Relaxed structures: PtPd

Shear strain was applied to PtPd between [001] and [110]. The strain is the decrease of the right angle between them, in hundredths of a radian. Only the atoms relaxed in the strained cells.

PtPd (I41/amd), +1.2% shear strain between [001] and [110], relaxed in PBE (VASP):
{"group": "C2/c", "cell": {"a": 5.613, "b": 5.613, "c": 4.786, "beta": 125.21}, "sites": [["Pd", "4e", 0, 0.1251, 0.75], ["Pt", "4e", 0, 0.3752, 0.25]]}

PtPd (I41/amd), +2.4% shear strain between [001] and [110], relaxed in PBE (VASP):
{"group": "C2/c", "cell": {"a": 5.613, "b": 5.613, "c": 4.759, "beta": 124.75}, "sites": [["Pd", "4e", 0, 0.1252, 0.75], ["Pt", "4e", 0, 0.3754, 0.25]]}

PtPd (I41/amd), +3.6% shear strain between [001] and [110], relaxed in PBE (VASP):
{"group": "C2/c", "cell": {"a": 5.614, "b": 5.613, "c": 4.732, "beta": 124.29}, "sites": [["Pd", "4e", 0, 0.1252, 0.75], ["Pt", "4e", 0, 0.3756, 0.25]]}
